Crystal record: Au3In3Sb (R-3)

The starting structure is a calculated one from the Alexandria database (agm005979889).

r2SCAN: meta-GGA DFT (our DFT code), gave the structure
PBEsol: plane-wave DFT (our DFT code), relaxed for itself
MACE-MPA-0: machine-learned potential, relaxed for itself

Computing times, on virtual CPUs of a shared AMD EPYC server
Method | k-points | One run
r2SCAN (our DFT code) | 5×5×5 | 95 s on 1 CPU
r2SCAN (VASP) | 5×5×5 | not given
PBEsol (our DFT code) | 5×5×5 | 70 s on 1 CPU
r2SCAN+D3(BJ)-ATM (our DFT code) | 5×5×5 | 62 s on 4 CPUs
HSE06 (our DFT code) | 5×5×5 | 58 s on 12 CPUs
HSEsol (our DFT code) | 5×5×5 | 54 s on 12 CPUs
MACE-MPA-0 | n/a | under 1 s on 1 CPU
One run is the wall time to compute the 14-atom cell from scratch, at fixed geometry with those k-points, plus any analysis of its bands, orbitals and charges, which differs between methods.

The density of states is a broadened average over interpolated bands, and can be 20% or more from the value at the Fermi level itself. The k-mesh alone can make changes of about 3% in the density of states, so its trend here is hardly resolved.

Trigonal, R-3 (No. 148, hexagonal axes), with a = 8.363 Å, c = 17.053 Å
In 18f (0.0445, 0.3900, 0.2658)
Sb 6c (0, 0, 0.1665)
Au 18f (0.3458, 0.0330, 0.0948)

At 0 K, PBEsol finds almost no stiffness against one strain.

Property | r2SCAN | PBEsol | MACE-MPA-0
Formation energy (eV/atom) | −0.119 | −0.091 | −0.127
Volume per atom (Å³) | 24.59 | 23.90 | 25.51
Bulk modulus (GPa) | n/a | n/a | 49
Density of states within 0.4 eV of E_F (states/eV per atom) | 0.37 | 0.38 | n/a
Highest phonon at Γ (cm⁻¹) | n/a | 147 | 133

It has no band gap in r2SCAN. It has none in HSE06 or HSEsol either.